Computed properties of Cd2Hg2MgZnTe6 (C2)

This crystal was modelled from CdHgZnTe3 (Imm2; itself made from HgTe by substitution) by replacing 50% of the Zn by Mg in an ordered pattern.

How was it computed?
Structure relaxed by r2SCAN in the program VASP. Also run on that structure: the hybrid PBE0@PBE (GPAW). Relaxed separately: PBEsol (VASP).

Computing times, on virtual CPUs of a shared Intel Xeon server
Method | k-points | One run
r2SCAN (VASP) | 4×4×4 | not given
r2SCAN (GPAW) | 4×4×4 | 11 min on 8 CPUs
PBEsol (VASP) | 4×4×4 | not given
GLLB-SC (GPAW) | 4×4×4 | 4.8 min on 2 CPUs
PBE0@PBE (GPAW) | 3×2×3 | 5.3 min on 4 CPUs
One run is the wall time to compute the 12-atom cell from scratch, at fixed geometry with those k-points, plus any analysis of its bands, orbitals and charges, which differs between methods.

Spin-orbit coupling is left out of the properties listed below, though the crystal holds Hg and Te.

Where are the atoms?
data_Cd2Hg2MgZnTe6
_symmetry_space_group_name_H-M 'C2'
_symmetry_Int_Tables_number 5
_cell_length_a 6.482
_cell_length_b 19.35
_cell_length_c 6.485
_cell_angle_alpha 90
_cell_angle_beta 90.03
_cell_angle_gamma 90
loop_
_atom_site_label
_atom_site_fract_x
_atom_site_fract_y
_atom_site_fract_z
Mg1 0 0 0
Zn1 0 0.5 0.5
Cd1 0 0.1645 0.5
Cd2 0 0.6632 0
Te1 0.2487 0.2496 0.2461
Te2 0.2582 0.0773 0.7408
Te3 0.2429 0.423 0.7393
Hg1 0 0.3383 0
Hg2 0 0.8342 0.5

What is known of its stability?
At 0 K, the machine-learned potential MACE-MPA-0 finds no imaginary vibration in a supercell of 48 atoms.

What does the calculation predict?
Method | Band gap (eV) | Formation energy (eV/atom) | Volume per atom (Å³) | Harmonic-mean electron mass (m_e)
r2SCAN | 0.84 | −0.513 | 33.89 | 0.076
PBE0@PBE | 1.74 | n/a | n/a | n/a
PBEsol | 0.41 | −0.369 | 33.07 | 0.041

In r2SCAN the gap is direct in this ordered cell; the valence edge is mainly Te p; the conduction edge is mainly Te s and Hg s.